Relaxed structures: Mg3Sb2

In Mg3Sb2, every Mg atom was replaced by Ca or Hg. Each began in the structure of Mg3Sb2, and the atoms and the lattice relaxed within its symmetry.

Ca3Sb2 (P-3m1), relaxed in PBEsol (VASP):
{"group": "P-3m1", "cell": {"a": 5.228, "c": 6.759}, "sites": [["Ca", "1a", 0, 0, 0], ["Ca", "2d", "1/3", "2/3", 0.3164], ["Sb", "2d", "1/3", "2/3", 0.7873]]}

Hg3Sb2 (P-3m1), unstable to distortion according to a learned potential, relaxed in PBEsol (VASP) (doubtful):
{"group": "P-3m1", "cell": {"a": 4.458, "c": 7.717}, "sites": [["Hg", "1a", 0, 0, 0], ["Hg", "2d", "1/3", "2/3", 0.3902], ["Sb", "2d", "1/3", "2/3", 0.7916]]}
